Relaxed structures: ScBiS2

In ScBiS2, a fraction x of the Bi atoms was replaced by Sb. Every composition used one cell of 8 atoms with 2 of these sites, and the atoms and the lattice relaxed.

ScBiS2 (C2/c), relaxed in r2SCAN-L (VASP):
{"group": "C2/c", "cell": {"a": 16.937, "b": 3.687, "c": 6.377, "beta": 97.12}, "sites": [["Bi", "4e", 0, 0.1932, 0.25], ["S", "8f", 0.1654, 0.2472, 0.3056], ["Sc", "4c", 0.25, 0.25, 0]]}

ScBiS2 (C2/c), relaxed in HSE06 (our DFT code):
{"group": "C2/c", "cell": {"a": 16.905, "b": 3.685, "c": 6.373, "beta": 97.24}, "sites": [["Bi", "4e", 0, 0.1863, 0.25], ["S", "8f", 0.1652, 0.2463, 0.305], ["Sc", "4c", 0.25, 0.25, 0]]}

ScBiS2 (C2/c), relaxed in HSEsol (our DFT code):
{"group": "C2/c", "cell": {"a": 16.799, "b": 3.642, "c": 6.303, "beta": 97.22}, "sites": [["Bi", "4e", 0, 0.1872, 0.75], ["S", "8f", 0.1647, 0.2467, 0.8047], ["Sc", "4d", 0.25, 0.25, 0.5]]}

ScBiS2 (C2/c), relaxed in vdW-DF-C09 (SIESTA):
{"group": "C2/c", "cell": {"a": 16.973, "b": 3.648, "c": 6.319, "beta": 97.09}, "sites": [["Bi", "4e", 0, 0.1965, 0.25], ["S", "8f", 0.1651, 0.2481, 0.3052], ["Sc", "4c", 0.25, 0.25, 0]]}

Sc2BiSbS4 (C2), unstable to distortion according to a learned potential, relaxed in r2SCAN (our DFT code):
{"group": "C2", "cell": {"a": 16.72, "b": 3.642, "c": 6.434, "beta": 97.42}, "sites": [["Bi", "2b", 0, 0.8841, 0.5], ["S", "4c", 0.1629, 0.238, 0.0511], ["S", "4c", 0.1648, 0.7493, 0.5534], ["Sb", "2a", 0, 0.1543, 0], ["Sc", "4c", 0.2494, 0.7436, 0.2491]]}

Sc2BiSbS4 (C2), unstable to distortion according to a learned potential, relaxed in r2SCAN-L (VASP):
{"group": "C2", "cell": {"a": 16.738, "b": 3.649, "c": 6.388, "beta": 97.14}, "sites": [["Bi", "2b", 0, 0.8595, 0.5], ["S", "4c", 0.163, 0.24, 0.0525], ["S", "4c", 0.1652, 0.7492, 0.5557], ["Sb", "2a", 0, 0.1728, 0], ["Sc", "4c", 0.2491, 0.7446, 0.2487]]}

Sc2BiSbS4 (C2), unstable to distortion according to a learned potential, relaxed in HSE06 (our DFT code):
{"group": "C2", "cell": {"a": 16.759, "b": 3.663, "c": 6.346, "beta": 97.27}, "sites": [["Bi", "2b", 0, 0.8372, 0.5], ["S", "4c", 0.1628, 0.2411, 0.0528], ["S", "4c", 0.1651, 0.7504, 0.556], ["Sb", "2a", 0, 0.1885, 0], ["Sc", "4c", 0.2491, 0.7456, 0.2488]]}

Sc2BiSbS4 (C2), unstable to distortion according to a learned potential, relaxed in HSEsol (our DFT code):
{"group": "C2", "cell": {"a": 16.648, "b": 3.614, "c": 6.286, "beta": 97.25}, "sites": [["Bi", "2b", 0, 0.8412, 0.5], ["S", "4c", 0.1623, 0.241, 0.0521], ["S", "4c", 0.1646, 0.7497, 0.5554], ["Sb", "2a", 0, 0.1869, 0], ["Sc", "4c", 0.2492, 0.7453, 0.2488]]}

Sc2BiSbS4 (C2), unstable to distortion according to a learned potential, relaxed in vdW-DF-C09 (SIESTA):
{"group": "C2", "cell": {"a": 16.828, "b": 3.626, "c": 6.301, "beta": 97.03}, "sites": [["Bi", "2a", 0, 0.8335, 0], ["S", "4c", 0.163, 0.2426, 0.5532], ["S", "4c", 0.165, 0.7478, 0.0563], ["Sb", "2b", 0, 0.1953, 0.5], ["Sc", "4c", 0.2491, 0.7452, 0.7488]]}

ScSbS2 (C2/c), unstable to distortion according to a learned potential, relaxed in HSE06 (our DFT code):
{"group": "C2/c", "cell": {"a": 16.609, "b": 3.624, "c": 6.344, "beta": 97.37}, "sites": [["S", "8f", 0.1626, 0.2433, 0.3026], ["Sb", "4e", 0, 0.1568, 0.25], ["Sc", "4c", 0.25, 0.25, 0]]}

ScSbS2 (C2/c), unstable to distortion according to a learned potential, relaxed in HSEsol (our DFT code):
{"group": "C2/c", "cell": {"a": 16.507, "b": 3.577, "c": 6.278, "beta": 97.41}, "sites": [["S", "8f", 0.1621, 0.2437, 0.8018], ["Sb", "4e", 0, 0.1559, 0.75], ["Sc", "4d", 0.25, 0.25, 0.5]]}

ScSbS2 (C2/c), unstable to distortion according to a learned potential, relaxed in vdW-DF-C09 (SIESTA):
{"group": "C2/c", "cell": {"a": 16.651, "b": 3.584, "c": 6.337, "beta": 97.55}, "sites": [["S", "8f", 0.1628, 0.2453, 0.3006], ["Sb", "4e", 0, 0.1336, 0.25], ["Sc", "4c", 0.25, 0.25, 0]]}
